Computed properties of TaNbCN (Cm)

The starting structure is that of TaN (P-6m2), with 1/2 of the Ta replaced by Nb and 1/2 of the N replaced by C in one ordered arrangement.

PBEsol: plane-wave DFT (GPAW), gave the structure
PET-OMAD-S: machine-learned potential, relaxed for itself

Computing times, on virtual CPUs of a shared server
Method | k-points | One run
PBEsol (GPAW) | 15×15×10 | 3.2 min on 8 CPUs
r2SCAN (VASP) | 15×15×10 | not given
PET-OMAD-S | n/a | under 1 s on 1 CPU
One run is the wall time to compute the 4-atom cell from scratch, at fixed geometry with those k-points, plus any analysis of its bands, orbitals and charges, which differs between methods.

The density of states is a broadened average over interpolated bands, and can be 20% or more from the value at the Fermi level itself. The formation energy's elemental references include diamond-cubic C. The Fermi velocity is from interpolated bands, which at times puts it 10 to 20% too low.

Monoclinic, Cm (No. 8), with a = 7.676 Å, b = 2.976 Å, c = 5.154 Å, β = 132.1°
C 2a (0.500, 0, 0.838)
N 2a (0.999, 0, 0.328)
Nb 2a (0.751, 0, 0.750)
Ta 2a (0.249, 0, 0.251)

Formation energy (eV/atom): PBEsol gives −0.828, PET-OMAD-S gives −0.854
Volume per atom (Å³): PBEsol gives 10.93, PET-OMAD-S gives 10.96
Bulk modulus (GPa): PET-OMAD-S gives 286
Density of states at E_F (states/eV per atom): PBEsol gives 0.52
Mean Fermi velocity (10⁵ m/s): PBEsol gives 3.6

It has no band gap in PBEsol, and the states at the Fermi level are mainly Nb d and Ta d.

At 0 K, PET-OMAD-S finds no imaginary vibration in a supercell of 32 atoms.